Relaxed structures: Co2AlSi2

In Co2AlSi2, every Co atom was replaced by Mn, Ni or Ru. Each began in the structure of Co2AlSi2, and the atoms and the lattice relaxed within its symmetry.

Co2AlSi2 (P-3m1), relaxed in AM05 (VASP):
{"group": "P-3m1", "cell": {"a": 3.889, "c": 4.579}, "sites": [["Al", "1a", 0, 0, 0], ["Co", "2d", "1/3", "2/3", 0.1614], ["Si", "2d", "1/3", "2/3", 0.6517]]}

Co2AlSi2 (P-3m1), relaxed in rMS-RPBEl (VASP):
{"group": "P-3m1", "cell": {"a": 3.911, "c": 4.596}, "sites": [["Al", "1a", 0, 0, 0], ["Co", "2d", "1/3", "2/3", 0.1612], ["Si", "2d", "1/3", "2/3", 0.6517]]}

Mn2AlSi2 (P-3m1), spin-polarized, not the ground state, unstable to distortion according to a learned potential, relaxed in PBEsol (our DFT code):
{"group": "P-3m1", "cell": {"a": 4.061, "c": 4.627}, "sites": [["Al", "1a", 0, 0, 0], ["Mn", "2d", "1/3", "2/3", 0.1382], ["Si", "2d", "1/3", "2/3", 0.6405]]}

Mn2AlSi2 (P-3m1), spin-polarized, not the ground state, unstable to distortion according to a learned potential, relaxed in rMS-RPBEl (VASP):
{"group": "P-3m1", "cell": {"a": 4.126, "c": 4.659}, "sites": [["Al", "1a", 0, 0, 0], ["Mn", "2d", "1/3", "2/3", 0.1359], ["Si", "2d", "1/3", "2/3", 0.6403]]}

Mn2AlSi2 (P-3m1), spin-polarized, not the ground state, unstable to distortion according to a learned potential, relaxed in r2SCAN+rVV10 (our DFT code):
{"group": "P-3m1", "cell": {"a": 4.122, "c": 4.65}, "sites": [["Al", "1a", 0, 0, 0], ["Mn", "2d", "1/3", "2/3", 0.1374], ["Si", "2d", "1/3", "2/3", 0.6415]]}

Mn2AlSi2 (P-3m1), spin-polarized, not the ground state, unstable to distortion according to a learned potential, relaxed in HSE06 (our DFT code):
{"group": "P-3m1", "cell": {"a": 4.203, "c": 4.699}, "sites": [["Al", "1a", 0, 0, 0], ["Mn", "2d", "1/3", "2/3", 0.1383], ["Si", "2d", "1/3", "2/3", 0.6423]]}

Ni2AlSi2 (P-3m1), relaxed in rMS-RPBEl (VASP):
{"group": "P-3m1", "cell": {"a": 3.955, "c": 4.678}, "sites": [["Al", "1a", 0, 0, 0], ["Ni", "2d", "1/3", "2/3", 0.1754], ["Si", "2d", "1/3", "2/3", 0.6579]]}

Ni2AlSi2 (P-3m1), relaxed in r2SCAN+rVV10 (our DFT code):
{"group": "P-3m1", "cell": {"a": 3.929, "c": 4.654}, "sites": [["Al", "1a", 0, 0, 0], ["Ni", "2d", "1/3", "2/3", 0.1754], ["Si", "2d", "1/3", "2/3", 0.6573]]}

Ni2AlSi2 (P-3m1), relaxed in HSE06 (our DFT code):
{"group": "P-3m1", "cell": {"a": 3.933, "c": 4.659}, "sites": [["Al", "1a", 0, 0, 0], ["Ni", "2d", "1/3", "2/3", 0.1764], ["Si", "2d", "1/3", "2/3", 0.6567]]}

Ru2AlSi2 (P-3m1), unstable to distortion according to a learned potential, relaxed in PBEsol (our DFT code):
{"group": "P-3m1", "cell": {"a": 4.096, "c": 4.898}, "sites": [["Al", "1a", 0, 0, 0], ["Ru", "2d", "1/3", "2/3", 0.1677], ["Si", "2d", "1/3", "2/3", 0.6511]]}

Ru2AlSi2 (P-3m1), unstable to distortion according to a learned potential, relaxed in AM05 (VASP):
{"group": "P-3m1", "cell": {"a": 4.093, "c": 4.894}, "sites": [["Al", "1a", 0, 0, 0], ["Ru", "2d", "1/3", "2/3", 0.1672], ["Si", "2d", "1/3", "2/3", 0.6509]]}

Ru2AlSi2 (P-3m1), unstable to distortion according to a learned potential, relaxed in rMS-RPBEl (VASP):
{"group": "P-3m1", "cell": {"a": 4.115, "c": 4.915}, "sites": [["Al", "1a", 0, 0, 0], ["Ru", "2d", "1/3", "2/3", 0.1678], ["Si", "2d", "1/3", "2/3", 0.6515]]}

Ru2AlSi2 (P-3m1), unstable to distortion according to a learned potential, relaxed in r2SCAN+rVV10 (our DFT code):
{"group": "P-3m1", "cell": {"a": 4.092, "c": 4.904}, "sites": [["Al", "1a", 0, 0, 0], ["Ru", "2d", "1/3", "2/3", 0.1684], ["Si", "2d", "1/3", "2/3", 0.6507]]}

Ru2AlSi2 (P-3m1), unstable to distortion according to a learned potential, relaxed in HSE06 (our DFT code):
{"group": "P-3m1", "cell": {"a": 4.086, "c": 4.884}, "sites": [["Al", "1a", 0, 0, 0], ["Ru", "2d", "1/3", "2/3", 0.1677], ["Si", "2d", "1/3", "2/3", 0.65]]}

Ru2AlSi2 (P-3m1), held on the lattice of Co2AlSi2, relaxed in r2SCAN (our DFT code):
{"group": "P-3m1", "cell": {"a": 3.894, "c": 4.583}, "sites": [["Al", "1a", 0, 0, 0], ["Ru", "2d", "1/3", "2/3", 0.1668], ["Si", "2d", "1/3", "2/3", 0.6497]]}

Ru2AlSi2 (P-3m1), held on the lattice of Co2AlSi2, relaxed in PBEsol (our DFT code):
{"group": "P-3m1", "cell": {"a": 3.895, "c": 4.581}, "sites": [["Al", "1a", 0, 0, 0], ["Ru", "2d", "1/3", "2/3", 0.1662], ["Si", "2d", "1/3", "2/3", 0.6498]]}

Ru2AlSi2 (P-3m1), held on the lattice of Co2AlSi2, relaxed in rMS-RPBEl (VASP):
{"group": "P-3m1", "cell": {"a": 3.911, "c": 4.596}, "sites": [["Al", "1a", 0, 0, 0], ["Ru", "2d", "1/3", "2/3", 0.166], ["Si", "2d", "1/3", "2/3", 0.65]]}

Ru2AlSi2 (P-3m1), held on the lattice of Co2AlSi2, relaxed in r2SCAN+rVV10 (our DFT code):
{"group": "P-3m1", "cell": {"a": 3.887, "c": 4.577}, "sites": [["Al", "1a", 0, 0, 0], ["Ru", "2d", "1/3", "2/3", 0.1666], ["Si", "2d", "1/3", "2/3", 0.6495]]}

Ru2AlSi2 (P-3m1), held on the lattice of Co2AlSi2, relaxed in HSE06 (our DFT code):
{"group": "P-3m1", "cell": {"a": 3.876, "c": 4.558}, "sites": [["Al", "1a", 0, 0, 0], ["Ru", "2d", "1/3", "2/3", 0.166], ["Si", "2d", "1/3", "2/3", 0.649]]}
